Ho9Fe5Si8 (Immm)

The starting structure is that of Sc9Ni5Ge8 (Immm), with Sc replaced by Ho, Ni replaced by Fe, and Ge replaced by Si.

VASP relaxed the atoms and the lattice in PBE, with PBE PAW potentials (Si, Fe_pv, Ho_3), a 520 eV cutoff, Gaussian smearing of 0.1 eV and 6×6×6 k-points along the computed cell's own vectors. The spins are collinear and spin–orbit coupling is left out, so no moment has an orbital part. An atom's moment is the part within a sphere round it, so the atoms' moments needn't add up to the cell's. In a test, a search of spin orders like the one below ended with antiparallel spins for three in four known antiferromagnets, and with parallel ones for seven in eight ferromagnets.

Computing times, on virtual CPUs of a shared server
Method | k-points | Work | Runs | Total CPU time
PBE (VASP) | 6×6×6 | 1 cell of 22 atoms, relaxed | 5 | 24 h
A total includes any relaxation, mostly from another method's geometry, and further runs for band edges, spin states, other properties or references, whose cells and meshes can differ.

The 4f electrons of Ho are frozen in the core, as in Ho³⁺, so no computed moment includes theirs. By Hund's rules the free ion has 10 μB, from spin and orbit together, and a crystal's field can lower that. The PBE formation energy is against the pure elements, each relaxed by the same method, and has no fitted corrections. In a test on known compounds, such values lay typically 0.05 eV per atom from measured enthalpies, and over 0.18 in one case of ten. It doesn't show whether the crystal is stable against other compounds.

Property | Method and value
Net spin moment of the 22-atom cell, without the 4f electrons of Ho | PBE gives 0.00 μB
Formation energy | PBE gives −0.614 eV/atom
Volume | PBE gives 18.56 Å³ per atom

In PBE the state given has no atom with a moment of 0.1 μB or more, and no gap or one of under 0.1 eV. Its spins started with sizes of 3 μB on Fe. The crystal was first relaxed from a start with parallel spins, and two other patterns of signs were then tried at that geometry. The first state is the one given. The nearest other had antiparallel spins that cancel, and lay within 1 meV per atom of Fe of it, above or below. So small a difference leaves the true order open. The relaxation kept the symmetry of the atoms and their starting spins. Any distortions of under 0.02 Å were then averaged out.

The crystal is orthorhombic, Immm (No. 71), with a = 4.115 Å, b = 8.916 Å, c = 22.253 Å. These and the sites are of the conventional cell, and the computed one has 22 atoms.

Element | Site | Position | Spin moment in PBE, without the 4f electrons of Ho (μB)
Si | 8l | 0, 0.3468, 0.3006 | 0.00
Si | 4g | 0, 0.1438, 0 | 0.00
Si | 4j | 0, 1/2, 0.1346 | 0.00
Fe | 8l | 0, 0.2691, 0.2001 | 0.00
Fe | 2b | 1/2, 0, 0 | −0.03
Ho | 8l | 0, 0.2098, 0.4157 | 0.00
Ho | 4i | 0, 0, 0.2781 | 0.00
Ho | 4i | 0, 0, 0.1215 | 0.00
Ho | 2d | 0, 1/2, 0 | 0.00